Relaxed structures: Pd3Pb2Te2

One point defect at a time was put into Pd3Pb2Te2: Pd vacancy (9-fold site); Pd vacancy (10-fold site); B interstitial. The perfect cell has 28 atoms. Its lattice was held, and the atoms relaxed.

Pd3Pb2Te2 (Pmmn), relaxed in r2SCAN:
{"group": "Pmmn", "origin": 2, "cell": {"a": 5.988, "b": 8.668, "c": 6.596}, "sites": [["Pb", "2a", 0.25, 0.25, 0.7542], ["Pb", "2b", 0.25, 0.75, 0.8052], ["Pd", "2a", 0.25, 0.25, 0.1949], ["Pd", "4c", 0, 0, 0], ["Te", "4e", 0.25, 0.5385, 0.3215]]}

Pd3Pb2Te2 (Pmmn), relaxed in PBEsol:
{"group": "Pmmn", "origin": 2, "cell": {"a": 5.896, "b": 8.55, "c": 6.391}, "sites": [["Pb", "2a", 0.25, 0.25, 0.7442], ["Pb", "2b", 0.25, 0.75, 0.8017], ["Pd", "2a", 0.25, 0.25, 0.2054], ["Pd", "4c", 0, 0, 0], ["Te", "4e", 0.25, 0.5423, 0.3317]]}

A neutral Pd vacancy (9-fold site) in Pd3Pb2Te2 (Pmmn), 28-atom cell, relaxed in r2SCAN:
{"group": "Fmm2", "cell": {"a": 11.976, "b": 17.336, "c": 13.192}, "sites": [["Pb", "4a", 0, 0, 0.1112], ["Pb", "4a", 0, 0, 0.6254], ["Pb", "8b", 0.25, 0.25, 0.3773], ["Pb", "8c", 0, 0.248, 0.0988], ["Pb", "8d", 0.2494, 0, 0.404], ["Pd", "4a", 0, 0, 0.405], ["Pd", "8b", 0.25, 0.25, 0.0986], ["Pd", "16e", 0.1244, 0.1266, 0.4999], ["Pd", "16e", 0.126, 0.1222, 0.0001], ["Te", "8c", 0, 0.1354, 0.8411], ["Te", "8c", 0, 0.1427, 0.3385], ["Te", "16e", 0.2483, 0.1056, 0.661]]}

A neutral Pd vacancy (9-fold site) in Pd3Pb2Te2 (Pmmn), 28-atom cell, relaxed in PBEsol:
{"group": "Fmm2", "cell": {"a": 11.792, "b": 17.1, "c": 12.782}, "sites": [["Pb", "4a", 0, 0, 0.1196], ["Pb", "4a", 0, 0, 0.6263], ["Pb", "8b", 0.25, 0.25, 0.3723], ["Pb", "8c", 0, 0.2493, 0.1023], ["Pb", "8d", 0.2491, 0, 0.9024], ["Pd", "4a", 0, 0, 0.3974], ["Pd", "8b", 0.25, 0.25, 0.1043], ["Pd", "16e", 0.1249, 0.1263, 0.4995], ["Pd", "16e", 0.1254, 0.1238, 0.9998], ["Te", "8c", 0, 0.1366, 0.835], ["Te", "8c", 0, 0.1451, 0.3335], ["Te", "16e", 0.2492, 0.1035, 0.6655]]}

A neutral Pd vacancy (10-fold site) in Pd3Pb2Te2 (Pmmn), 28-atom cell, relaxed in r2SCAN:
27
Lattice="-5.9881 0 -6.5959 5.9881 0 -6.5959 5.9881 -8.6678 0" pbc="T T T"
Pd 1.504 -2.165 -13.147
Pd 3.024 -4.38 -11.964
Pb 5.974 -8.659 -11.653
Te 2.983 -6.864 -11.075
Te 3.03 -1.929 -11.036
Te -0.036 -2.405 -8.751
Te 5.999 -6.138 -8.713
Te 0.214 -6.142 -8.517
Pb 3.008 -4.342 -8.135
Pb 8.967 -8.643 -7.959
Pd 5.958 -8.621 -7.824
Pb 2.919 -8.589 -7.713
Pd 4.496 -6.472 -6.593
Pd 7.485 -6.501 -6.596
Pd 10.474 -6.53 -6.599
Pd -1.497 -2.167 -6.596
Pd 1.49 -2.169 -6.641
Pd 4.491 -2.167 -6.596
Pb 0.075 -4.413 -5.479
Pd 3.078 -4.314 -5.255
Pb 6.003 -4.359 -5.233
Pb 5.918 -8.641 -4.911
Te 2.78 -6.86 -4.675
Te 2.953 -1.776 -4.503
Te 0.041 -2.558 -2.093
Pb 3.064 -4.361 -1.684
Pd -0.084 -0.019 -1.341

A neutral Pd vacancy (10-fold site) in Pd3Pb2Te2 (Pmmn), 28-atom cell, relaxed in PBEsol:
27
Lattice="-5.8961 0 -6.3908 5.8961 0 -6.3908 5.8961 -8.5498 0" pbc="T T T"
Pd 1.475 -2.146 -12.755
Pd 2.976 -4.317 -11.537
Pb 5.881 -8.542 -11.24
Te 2.949 -6.799 -10.67
Te 2.969 -1.866 -10.64
Te 5.896 -6.026 -8.502
Te -0.021 -2.408 -8.533
Te 0.225 -6.04 -8.32
Pb 2.963 -4.283 -7.932
Pb 8.827 -8.517 -7.756
Pd 5.868 -8.508 -7.636
Pb 2.87 -8.474 -7.522
Pd 4.426 -6.393 -6.371
Pd 7.37 -6.412 -6.391
Pd -1.474 -2.137 -6.391
Pd 1.473 -2.129 -6.417
Pd 4.422 -2.137 -6.391
Pb 0.078 -4.35 -5.26
Pb 5.913 -4.308 -5.026
Pd 3.023 -4.244 -5.012
Pb 5.825 -8.513 -4.69
Te 2.723 -6.784 -4.461
Te 2.916 -1.707 -4.288
Te 0.032 -2.568 -2.102
Pb 3.019 -4.312 -1.701
Pd -0.075 -0.031 -1.379
Pd 4.418 -6.432 -0.02

A neutral B interstitial in Pd3Pb2Te2 (Pmmn), 28-atom cell, relaxed in r2SCAN:
29
Lattice="-5.9881 0 -6.5959 5.9881 0 -6.5959 5.9881 -8.6678 0" pbc="T T T"
Pd 4.519 -6.517 -13.161
Pd 1.413 -2.03 -12.956
B 3.284 -4.899 -12.93
Pb 6.042 -8.612 -11.475
Pd 2.692 -4.22 -11.102
Te 2.944 -6.895 -11
Te 5.927 -6.084 -8.708
Te -0.147 -2.459 -8.54
Pb 2.93 -4.257 -8.159
Pd 6.123 -8.582 -7.956
Pb 3.018 -0.03 -7.931
Pb -2.943 -0.033 -7.763
Pd 7.646 -6.229 -6.695
Pd 1.527 -6.432 -6.611
Pd -1.93 -2.975 -6.627
Pd 4.506 -2.17 -6.611
Pd 4.552 -6.499 -6.537
Pd 1.487 -2.124 -6.55
Pd 3.029 -4.295 -5.265
Pb 0.122 -4.35 -5.229
Pb 5.907 -4.266 -5.22
Pb 6.076 -8.607 -5.076
Te 3.001 -6.846 -4.478
Te 3.041 -1.72 -4.489
Te -2.851 -1.618 -4.406
Pb 2.742 -4.279 -2.238
Te 6.009 -6.222 -2.132
Te 0.096 -2.451 -2.078
Pd 6.063 -8.65 -1.201

A neutral B interstitial in Pd3Pb2Te2 (Pmmn), 28-atom cell, relaxed in PBEsol:
29
Lattice="-5.8961 0 -6.3908 5.8961 0 -6.3908 5.8961 -8.5498 0" pbc="T T T"
B 3.335 -4.789 -12.572
Pd 1.401 -2.066 -12.61
Pb 5.945 -8.526 -11.071
Pd 2.648 -4.138 -10.783
Te 2.927 -6.809 -10.597
Te 5.838 -5.991 -8.477
Te -0.101 -2.474 -8.401
Pb 2.896 -4.212 -7.917
Pd 5.981 -8.488 -7.743
Pb 2.944 -0.015 -7.662
Pb -2.877 -0.067 -7.56
Pd 7.552 -6.123 -6.468
Pd -1.411 -6.463 -6.367
Pd 1.516 -6.385 -6.403
Pd -1.795 -2.813 -6.413
Pd 4.419 -2.109 -6.369
Pd 4.462 -6.409 -6.332
Pd 1.409 -2.119 -6.334
Pd 2.971 -4.23 -5.054
Pb 0.098 -4.335 -5.009
Pb 5.806 -4.224 -5.041
Pb 5.947 -8.493 -4.832
Te 2.949 -6.78 -4.26
Te 2.943 -1.636 -4.289
Te -2.827 -1.545 -4.24
Pb 2.702 -4.156 -2.151
Te 5.932 -6.112 -2.133
Te 0.01 -2.461 -2.087
Pd 0.08 -0.005 -1.24
